Computed properties of La2Ru2PbSi (P4mm)

La2Ru2PbSi was built from La2Ru2GeSi (P4mm) by replacing Ge by Sn, then replacing Sn by Pb.

We optimised the atoms and lattice with plane-wave r2SCAN in our DFT code, keeping the symmetry. For comparison we relaxed it with the hybrid HSE06 (our DFT code), PBEsol (our DFT code) and the hybrid HSE12s+SOC (our DFT code).

Computing times, on virtual CPUs of a shared AMD EPYC server
Method | k-points | One run
r2SCAN (our DFT code) | 9×9×5 | 59 s on 1 CPU
r2SCAN (VASP) | 9×9×5 | not given
PBEsol (our DFT code) | 9×9×5 | 38 s on 1 CPU
revTPSS (VASP) | 9×9×5 | not given
OFR2 (VASP) | 9×9×5 | not given
HSE06 (our DFT code) | 7×7×4 | 44 s on 4 CPUs
HSE12s+SOC (our DFT code) | 7×7×4 | 2.9 min on 12 CPUs
One run is the wall time to compute the 6-atom cell from scratch, at fixed geometry with those k-points, plus any analysis of its bands, orbitals and charges, which differs between methods.

HSE06 tends to make a metal's bands too wide and its moments too large, so a GGA is often nearer to measurement. HSE12s+SOC tends to make a metal's bands too wide and its moments too large, so a GGA is often nearer to measurement. HSE12s is a refit of the screened hybrid HSE06, with more exact exchange of half the range. The density of states is a broadened average over interpolated bands, and can be 20% or more from the value at the Fermi level itself.

Property | Method and value
Formation energy (eV/atom) | r2SCAN gives −0.573, HSE06 gives −0.645, PBEsol gives −0.491
Volume per atom (Å³) | r2SCAN gives 23.80, HSE06 gives 23.63, PBEsol gives 22.93, HSE12s+SOC gives 23.56
Density of states at E_F (states/eV per atom) | r2SCAN gives 0.85, HSE06 gives 0.70, PBEsol gives 0.85, HSE12s+SOC gives 0.70

It has no band gap in r2SCAN, and the states at the Fermi level are mainly La d and Ru d. It has none in HSE06 or HSE12s+SOC either.

At 0 K, the machine-learned potential PET-OMat-S finds no imaginary vibration in a supercell of 24 atoms.

The crystal is tetragonal (P4mm). Its primitive cell in fractional coordinates:
a, b, c = 4.454, 4.454, 7.196 Å; α, β, γ = 90°, 90°, 90°
Si 0.5 0.5 0.8515
Pb 0 0 0.4797
Ru 0.5 0 0.707
Ru 0 0.5 0.707
La 0 0 0.9862
La 0.5 0.5 0.3815